Relaxed structures: CuHfP2

In CuHfP2, one Cu atom in 8 was replaced by Co, Zn or Ag. All runs used one cell of 32 atoms, in which the atoms and the lattice relaxed.

CuHfP2 (P4/nmm), relaxed in r2SCAN+rVV10:
{"group": "P4/nmm", "origin": 2, "cell": {"a": 3.571, "c": 9.199}, "sites": [["Cu", "2a", 0.25, 0.75, 0], ["Hf", "2c", 0.25, 0.25, 0.2854], ["P", "2b", 0.25, 0.75, 0.5], ["P", "2c", 0.25, 0.25, 0.8244]]}

CuHfP2 (P4/nmm), relaxed in HSE06:
{"group": "P4/nmm", "origin": 2, "cell": {"a": 3.58, "c": 9.275}, "sites": [["Cu", "2a", 0.25, 0.75, 0], ["Hf", "2c", 0.25, 0.25, 0.2875], ["P", "2b", 0.25, 0.75, 0.5], ["P", "2c", 0.25, 0.25, 0.8213]]}

CuHfP2 (P4/nmm), relaxed in HISS:
{"group": "P4/nmm", "origin": 2, "cell": {"a": 3.567, "c": 9.266}, "sites": [["Cu", "2a", 0.25, 0.75, 0], ["Hf", "2c", 0.25, 0.25, 0.2882], ["P", "2b", 0.25, 0.75, 0.5], ["P", "2c", 0.25, 0.25, 0.8214]]}

Co substituting for Cu in CuHfP2 (P4/nmm), 1 in 8, relaxed in r2SCAN:
{"group": "I-4m2", "cell": {"a": 7.152, "c": 18.344}, "sites": [["Co", "2a", 0, 0, 0], ["Cu", "2b", 0, 0, 0.5], ["Cu", "4f", 0, 0.5, 0.001], ["Cu", "8g", 0.2478, 0.2478, 0.5], ["Hf", "8i", 0, 0.2469, 0.8589], ["Hf", "8i", 0, 0.2527, 0.3587], ["P", "2c", 0, 0.5, 0.25], ["P", "2d", 0, 0.5, 0.75], ["P", "4e", 0, 0, 0.2502], ["P", "8h", 0.2494, 0.2506, 0.75], ["P", "8i", 0, 0.243, 0.0846], ["P", "8i", 0, 0.2494, 0.5877]]}

Co substituting for Cu in CuHfP2 (P4/nmm), 1 in 8, relaxed in PBEsol:
{"group": "I-4m2", "cell": {"a": 7.106, "c": 18.116}, "sites": [["Co", "2a", 0, 0, 0], ["Cu", "2b", 0, 0, 0.5], ["Cu", "4f", 0, 0.5, 0.0001], ["Cu", "8g", 0.2475, 0.2475, 0.5], ["Hf", "8i", 0, 0.2472, 0.8598], ["Hf", "8i", 0, 0.2534, 0.3601], ["P", "2c", 0, 0.5, 0.25], ["P", "2d", 0, 0.5, 0.75], ["P", "4e", 0, 0, 0.2504], ["P", "8h", 0.2495, 0.2505, 0.75], ["P", "8i", 0, 0.2433, 0.0849], ["P", "8i", 0, 0.2492, 0.5887]]}

Co substituting for Cu in CuHfP2 (P4/nmm), 1 in 8, relaxed in r2SCAN+rVV10:
{"group": "I-4m2", "cell": {"a": 7.133, "c": 18.277}, "sites": [["Co", "2a", 0, 0, 0], ["Cu", "2b", 0, 0, 0.5], ["Cu", "4f", 0, 0.5, 0.0008], ["Cu", "8g", 0.2477, 0.2477, 0.5], ["Hf", "8i", 0, 0.247, 0.8591], ["Hf", "8i", 0, 0.2528, 0.3591], ["P", "2c", 0, 0.5, 0.25], ["P", "2d", 0, 0.5, 0.75], ["P", "4e", 0, 0, 0.2502], ["P", "8h", 0.2494, 0.2506, 0.75], ["P", "8i", 0, 0.2431, 0.0846], ["P", "8i", 0, 0.2494, 0.5878]]}

Co substituting for Cu in CuHfP2 (P4/nmm), 1 in 8, relaxed in HSE06:
{"group": "I-4m2", "cell": {"a": 7.15, "c": 18.384}, "sites": [["Co", "2a", 0, 0, 0], ["Cu", "2b", 0, 0, 0.5], ["Cu", "4f", 0, 0.5, 0.0008], ["Cu", "8g", 0.2477, 0.2477, 0.5], ["Hf", "8i", 0, 0.2469, 0.8586], ["Hf", "8i", 0, 0.2526, 0.3582], ["P", "2c", 0, 0.5, 0.25], ["P", "2d", 0, 0.5, 0.75], ["P", "4e", 0, 0, 0.2503], ["P", "8h", 0.2492, 0.2508, 0.75], ["P", "8i", 0, 0.2418, 0.0858], ["P", "8i", 0, 0.249, 0.5892]]}

Zn substituting for Cu in CuHfP2 (P4/nmm), 1 in 8, relaxed in r2SCAN:
{"group": "I-4m2", "cell": {"a": 7.161, "c": 18.594}, "sites": [["Cu", "2b", 0, 0, 0.5], ["Cu", "4f", 0, 0.5, 0.0001], ["Cu", "8g", 0.2496, 0.2496, 0.5], ["Hf", "8i", 0, 0.2482, 0.3563], ["Hf", "8i", 0, 0.252, 0.8559], ["P", "2c", 0, 0.5, 0.25], ["P", "2d", 0, 0.5, 0.75], ["P", "4e", 0, 0, 0.2499], ["P", "8h", 0.2497, 0.2503, 0.25], ["P", "8i", 0, 0.2503, 0.5879], ["P", "8i", 0, 0.2523, 0.0896], ["Zn", "2a", 0, 0, 0]]}

Zn substituting for Cu in CuHfP2 (P4/nmm), 1 in 8, relaxed in PBEsol:
{"group": "I-4m2", "cell": {"a": 7.108, "c": 18.367}, "sites": [["Cu", "2b", 0, 0, 0.5], ["Cu", "4f", 0, 0.5, 0.0005], ["Cu", "8g", 0.25, 0.25, 0], ["Hf", "8i", 0, 0.2479, 0.3578], ["Hf", "8i", 0, 0.2517, 0.8576], ["P", "2c", 0, 0.5, 0.25], ["P", "2d", 0, 0.5, 0.75], ["P", "4e", 0, 0, 0.2498], ["P", "8h", 0.2497, 0.2503, 0.25], ["P", "8i", 0, 0.2505, 0.5883], ["P", "8i", 0, 0.2527, 0.0907], ["Zn", "2a", 0, 0, 0]]}

Zn substituting for Cu in CuHfP2 (P4/nmm), 1 in 8, relaxed in r2SCAN+rVV10:
{"group": "I-4m2", "cell": {"a": 7.141, "c": 18.521}, "sites": [["Cu", "2b", 0, 0, 0.5], ["Cu", "4f", 0, 0.5, 0.0002], ["Cu", "8g", 0.2497, 0.2497, 0.5], ["Hf", "8i", 0, 0.2482, 0.3567], ["Hf", "8i", 0, 0.2519, 0.8564], ["P", "2c", 0, 0.5, 0.25], ["P", "2d", 0, 0.5, 0.75], ["P", "4e", 0, 0, 0.2499], ["P", "8h", 0.2497, 0.2503, 0.25], ["P", "8i", 0, 0.2504, 0.5879], ["P", "8i", 0, 0.2523, 0.0897], ["Zn", "2a", 0, 0, 0]]}

Zn substituting for Cu in CuHfP2 (P4/nmm), 1 in 8, relaxed in HSE06:
{"group": "I-4m2", "cell": {"a": 7.16, "c": 18.665}, "sites": [["Cu", "2b", 0, 0, 0.5], ["Cu", "4f", 0, 0.5, 0.0002], ["Cu", "8g", 0.2492, 0.2492, 0.5], ["Hf", "8i", 0, 0.2484, 0.3557], ["Hf", "8i", 0, 0.2521, 0.8552], ["P", "2c", 0, 0.5, 0.25], ["P", "2d", 0, 0.5, 0.75], ["P", "4e", 0, 0, 0.25], ["P", "8h", 0.2496, 0.2504, 0.25], ["P", "8i", 0, 0.2504, 0.5895], ["P", "8i", 0, 0.2516, 0.0911], ["Zn", "2a", 0, 0, 0]]}

Ag substituting for Cu in CuHfP2 (P4/nmm), 1 in 8, relaxed in r2SCAN:
{"group": "I-4m2", "cell": {"a": 7.186, "c": 18.654}, "sites": [["Ag", "2a", 0, 0, 0], ["Cu", "2b", 0, 0, 0.5], ["Cu", "4f", 0, 0.5, 0.0012], ["Cu", "8g", 0.243, 0.243, 0.5], ["Hf", "8i", 0, 0.2477, 0.3554], ["Hf", "8i", 0, 0.251, 0.8559], ["P", "2c", 0, 0.5, 0.25], ["P", "2d", 0, 0.5, 0.75], ["P", "4e", 0, 0, 0.2494], ["P", "8h", 0.249, 0.251, 0.75], ["P", "8i", 0, 0.2507, 0.588], ["P", "8i", 0, 0.2585, 0.0919]]}

Ag substituting for Cu in CuHfP2 (P4/nmm), 1 in 8, relaxed in PBEsol:
{"group": "I-4m2", "cell": {"a": 7.136, "c": 18.394}, "sites": [["Ag", "2a", 0, 0, 0], ["Cu", "2b", 0, 0, 0.5], ["Cu", "4f", 0, 0.5, 0.0012], ["Cu", "8g", 0.2435, 0.2435, 0.5], ["Hf", "8i", 0, 0.2471, 0.3569], ["Hf", "8i", 0, 0.251, 0.8576], ["P", "2c", 0, 0.5, 0.25], ["P", "2d", 0, 0.5, 0.75], ["P", "4e", 0, 0, 0.2492], ["P", "8h", 0.249, 0.251, 0.75], ["P", "8i", 0, 0.2506, 0.5885], ["P", "8i", 0, 0.2582, 0.0925]]}

Ag substituting for Cu in CuHfP2 (P4/nmm), 1 in 8, relaxed in r2SCAN+rVV10:
{"group": "I-4m2", "cell": {"a": 7.165, "c": 18.579}, "sites": [["Ag", "2a", 0, 0, 0], ["Cu", "2b", 0, 0, 0.5], ["Cu", "4f", 0, 0.5, 0.0012], ["Cu", "8g", 0.2431, 0.2431, 0.5], ["Hf", "8i", 0, 0.2476, 0.3558], ["Hf", "8i", 0, 0.2509, 0.8563], ["P", "2c", 0, 0.5, 0.25], ["P", "2d", 0, 0.5, 0.75], ["P", "4e", 0, 0, 0.2494], ["P", "8h", 0.249, 0.251, 0.75], ["P", "8i", 0, 0.2507, 0.5881], ["P", "8i", 0, 0.2584, 0.0919]]}

Ag substituting for Cu in CuHfP2 (P4/nmm), 1 in 8, relaxed in HSE06:
{"group": "I-4m2", "cell": {"a": 7.182, "c": 18.719}, "sites": [["Ag", "2a", 0, 0, 0], ["Cu", "2b", 0, 0, 0.5], ["Cu", "4f", 0, 0.5, 0.0014], ["Cu", "8g", 0.2431, 0.2431, 0.5], ["Hf", "8i", 0, 0.2477, 0.3549], ["Hf", "8i", 0, 0.2506, 0.8554], ["P", "2c", 0, 0.5, 0.25], ["P", "2d", 0, 0.5, 0.75], ["P", "4e", 0, 0, 0.2495], ["P", "8h", 0.2491, 0.2509, 0.75], ["P", "8i", 0, 0.2506, 0.5897], ["P", "8i", 0, 0.2574, 0.0931]]}

Ag substituting for Cu in CuHfP2 (P4/nmm), 1 in 8, relaxed in HISS:
{"group": "I-4m2", "cell": {"a": 7.157, "c": 18.708}, "sites": [["Ag", "2a", 0, 0, 0], ["Cu", "2b", 0, 0, 0.5], ["Cu", "4f", 0, 0.5, 0.0013], ["Cu", "8g", 0.243, 0.243, 0.5], ["Hf", "8i", 0, 0.2479, 0.3546], ["Hf", "8i", 0, 0.2506, 0.855], ["P", "2c", 0, 0.5, 0.25], ["P", "2d", 0, 0.5, 0.75], ["P", "4e", 0, 0, 0.2496], ["P", "8h", 0.2492, 0.2508, 0.75], ["P", "8i", 0, 0.2506, 0.5897], ["P", "8i", 0, 0.2574, 0.093]]}
